Orthorhombic LiAgCl2 from first principles

LiAgCl2 was modelled from LiAgF2 (I-42d) by relaxing it anew from a structure of space group Pmn21, then replacing F by Cl.

Method
Our DFT code relaxed the cell in PBE, with our DFT code's soft PAW datasets, plane waves to 420 eV, Gaussian smearing of 0.02 eV. That geometry also served for the hybrid PBE0@PBE (GPAW). A copy was also relaxed with the machine-learned potential SevenNet-0 and r2SCAN (our DFT code).

Computing times, on virtual CPUs of a shared Intel Xeon (Granite Rapids) server
Method | k-points | One run
PBE (our DFT code) | 7×3×4 | 56 s on 1 CPU
r2SCAN (our DFT code) | 7×3×4 | 40 s on 1 CPU
PBE0@PBE (GPAW) | 4×2×2 | not given
SevenNet-0 | n/a | under 1 s on 1 CPU
One run is the wall time to compute the 8-atom cell from scratch, at fixed geometry with those k-points, plus any analysis of its bands, orbitals and charges, which differs between methods.

The cell's proportions changed by 22% as it relaxed.

Structure
Orthorhombic, Pmn21 (No. 31), with a = 4.074 Å, b = 7.202 Å, c = 6.584 Å
Li 2a (0, 0.580, 0.070)
Cl 2a (0, 0.556, 0.704), 2a (0, 0.896, 0.173)
Ag 2a (0, 0.894, 0.573)

Li has 4 Cl at 2.38 to 2.43 Å; Ag has 4 Cl at 2.58 to 2.63 Å.

Properties
Property | PBE | PBE0@PBE | SevenNet-0 | r2SCAN
Band gap (eV) | 2.39 | 4.68 | n/a | 2.87
Formation energy (eV/atom) | −1.175 | n/a | −1.205 | −1.333
Volume per atom (Å³) | 24.15 | n/a | 24.45 | 23.22
Mean static permittivity | 6.1 | n/a | n/a | 5.5
Bulk modulus (GPa) | 24 | n/a | 25 | 26
Harmonic-mean electron mass (m_e) | 0.440 | n/a | n/a | 0.444
Harmonic-mean hole mass (m_e) | 1.94 | n/a | n/a | 2.13

In PBE the gap is direct; the valence edge is mainly Cl p and Ag d. Local-orbital LDA in the program SIESTA has no result, as its relaxation didn't settle in 14 steps.

Stability
At 0 K, PBE finds no imaginary vibration at the zone centre.